Tetragonal Sn2Pd from first principles

Sn2Pd was built from Bi2Pd (I4/mmm) by replacing Bi by Sn.

The geometry is from rev-vdW-DF2 (VASP, 450 eV cutoff) under symmetry constraints.

Computing times, on virtual CPUs of a shared server
Method | k-points | One run
rev-vdW-DF2 (VASP) | 10×10×10 | 67 s on 1 CPU
One run is the wall time to compute the 3-atom cell from scratch, at fixed geometry with those k-points, plus any analysis of its bands, orbitals and charges, which differs between methods.

A machine-learned potential finds that this structure, once disturbed, distorts and gains at least 17 meV per atom. The density of states is a broadened average over interpolated bands, and can be 20% or more from the value at the Fermi level itself. The Fermi velocity is from interpolated bands, which at times puts it 10 to 20% too low.

Property | rev-vdW-DF2
Formation energy (eV/atom) | −0.283
Volume per atom (Å³) | 21.97
Density of states at E_F (states/eV per atom) | 0.51
Highest phonon at Γ (cm⁻¹) | 122
Mean Fermi velocity (10⁵ m/s) | 8.3

It has no band gap in rev-vdW-DF2, and the states at the Fermi level are mainly Sn p and Pd d.

A sample of this composition has been made, with a cell that fits I41/acd (Sharma and Awana, 2022).

At 0 K, rev-vdW-DF2 finds no imaginary vibration at the zone centre.

The crystal is tetragonal (I4/mmm). Its primitive cell in extended XYZ format, in Å:
3
Lattice="0 -3.2516 0 -3.2516 0 0 1.6258 -1.6258 -6.234" pbc="T T T"
Pd 0 0 0
Sn 0 -3.252 -4.491
Sn -1.626 -1.626 -1.743